Relaxed structures: CdS

In CdS, every Cd atom was replaced by Mg or Zn. Each began in the structure of CdS, and the atoms and the lattice relaxed within its symmetry.

CdS (P63mc), relaxed in LDA+U (VASP):
{"group": "P6_3mc", "cell": {"a": 4.088, "c": 6.662}, "sites": [["Cd", "2b", "1/3", "2/3", 0.0005], ["S", "2b", "1/3", "2/3", 0.3765]]}

MgS (P63mc), relaxed in WC (SIESTA):
{"group": "P6_3mc", "cell": {"a": 4.067, "c": 6.44}, "sites": [["Mg", "2b", "1/3", "2/3", 0.9965], ["S", "2b", "1/3", "2/3", 0.3805]]}

ZnS (P63mc), relaxed in LDA+U (VASP):
{"group": "P6_3mc", "cell": {"a": 3.686, "c": 6.05}, "sites": [["S", "2b", "1/3", "2/3", 0.3757], ["Zn", "2b", "1/3", "2/3", 0.0013]]}

ZnS (P63mc), relaxed in SCAN (VASP):
{"group": "P6_3mc", "cell": {"a": 3.793, "c": 6.228}, "sites": [["S", "2b", "1/3", "2/3", 0.3756], ["Zn", "2b", "1/3", "2/3", 0.0014]]}
